Crystal record: Ga6AlP6As (R3m)

The starting structure is that of GaP (F-43m), with 1/7 of the P replaced by As and 1/7 of the Ga replaced by Al in one ordered arrangement.

Method
We optimised the atoms and lattice with plane-wave HSE06 in VASP, keeping the symmetry. For comparison we relaxed it with r2SCAN (VASP) and the machine-learned potential SevenNet-0+D3(BJ).

Computing times, on virtual CPUs of a shared Intel Xeon server
Method | k-points | One run
HSE06 (VASP) | 3×3×3 | 5.7 min on 16 CPUs
r2SCAN (VASP) | 7×7×7 | 3.6 min on 4 CPUs
SevenNet-0+D3(BJ) | n/a | under 1 s on 1 CPU
One run is the wall time to compute the 14-atom cell from scratch, at fixed geometry with those k-points, plus any analysis of its bands, orbitals and charges, which differs between methods. Semilocal runs correct the energies, forces and stresses of HSE06 (VASP) for a coarse k-mesh, and a single run's time leaves them out.

The formation energy's elemental references include orthorhombic P. The HSE06 k-mesh is coarse, which can put its gap about 0.1 eV off.

Properties
Property | Method and value
Band gap (eV) | HSE06 gives 2.01, r2SCAN gives 1.56
Formation energy (eV/atom) | HSE06 gives −0.532, r2SCAN gives −0.538, SevenNet-0+D3(BJ) gives −0.417
Volume per atom (Å³) | HSE06 gives 20.67, r2SCAN gives 20.61, SevenNet-0+D3(BJ) gives 20.49
Bulk modulus (GPa) | SevenNet-0+D3(BJ) gives 78

In HSE06 the gap is indirect. The tight-binding model GFN1-xTB disagrees on the volume per atom, giving 22.50 Å³. mBJ in the program VASP has no result, as it failed a test of convergence.

Stability
At 0 K, SevenNet-0+D3(BJ) finds no imaginary vibration in a supercell of 56 atoms.

Structure
data_Ga6AlP6As
_symmetry_space_group_name_H-M 'R3m'
_symmetry_Int_Tables_number 160
_cell_length_a 3.881
_cell_length_b 3.881
_cell_length_c 66.555
_cell_angle_alpha 90
_cell_angle_beta 90
_cell_angle_gamma 120
loop_
_atom_site_label
_atom_site_fract_x
_atom_site_fract_y
_atom_site_fract_z
Al1 0 0 0.7139
P1 0 0 0.0356
P2 0 0 0.7494
P3 0 0 0.4634
P4 0 0 0.8938
P5 0 0 0.6077
P6 0 0 0.3216
Ga1 0 0 0
Ga2 0 0 0.4279
Ga3 0 0 0.1417
Ga4 0 0 0.8583
Ga5 0 0 0.5722
Ga6 0 0 0.2861
As1 0 0 0.1785